Relaxed structures: Ba2BiNbO6

In Ba2BiNbO6, every Ba atom was replaced by Ca, Sr, Sn or Pb. Each began in the structure of Ba2BiNbO6, and the atoms and the lattice relaxed within its symmetry.

Ba2BiNbO6 (P4/mmm), unstable to distortion according to a learned potential, relaxed in PBE:
{"group": "P4/mmm", "cell": {"a": 4.325, "c": 8.646}, "sites": [["Ba", "2h", 0.5, 0.5, 0.2467], ["Bi", "1b", 0, 0, 0.5], ["Nb", "1a", 0, 0, 0], ["O", "2e", 0, 0.5, 0.5], ["O", "2f", 0, 0.5, 0], ["O", "2g", 0, 0, 0.2228]]}

Sn2BiNbO6 (P4/mmm), unstable to distortion according to a learned potential, relaxed in PBE:
{"group": "P4/mmm", "cell": {"a": 4.257, "c": 8.485}, "sites": [["Bi", "1b", 0, 0, 0.5], ["Nb", "1a", 0, 0, 0], ["O", "2e", 0, 0.5, 0.5], ["O", "2f", 0, 0.5, 0], ["O", "2g", 0, 0, 0.227], ["Sn", "2h", 0.5, 0.5, 0.2455]]}

Pb2BiNbO6 (P4/mmm), held on the lattice of Ba2BiNbO6, relaxed in PBE:
{"group": "P4/mmm", "cell": {"a": 4.325, "c": 8.646}, "sites": [["Bi", "1b", 0, 0, 0.5], ["Nb", "1a", 0, 0, 0], ["O", "2e", 0, 0.5, 0.5], ["O", "2f", 0, 0.5, 0], ["O", "2g", 0, 0, 0.2234], ["Pb", "2h", 0.5, 0.5, 0.2507]]}
